Relaxed structures: Zr3Ga2

Films of Zr3Ga2 with (100) faces were cut to different thicknesses. Each has the bulk's composition, and bare surfaces. The in-plane lattice was held at the bulk's, and all atoms relaxed.

The (100) surface of Zr3Ga2 (P4/mbm), 14.5 Å film, relaxed in PBEsol (GPAW):
20
Lattice="7.2859 0 0 0 3.6501 0 0 0 26.4688" pbc="T T F"
Zr 5.953 1.825 6.663
Ga 0.823 0 6.8
Zr 3.665 0 7.783
Ga 6.397 0 8.743
Zr 1.295 1.825 9.01
Zr 4.916 1.825 10.111
Ga 2.75 0 10.507
Zr 0.034 0 11.428
Ga 4.573 0 12.305
Zr 2.38 1.825 12.695
Zr 6.023 1.825 13.774
Ga 0.93 0 14.164
Zr 3.677 0 15.041
Ga 6.393 0 15.961
Zr 1.273 1.825 16.358
Zr 4.938 1.825 17.458
Ga 2.754 0 17.726
Zr 0.022 0 18.686
Ga 4.466 0 19.669
Zr 2.31 1.825 19.806
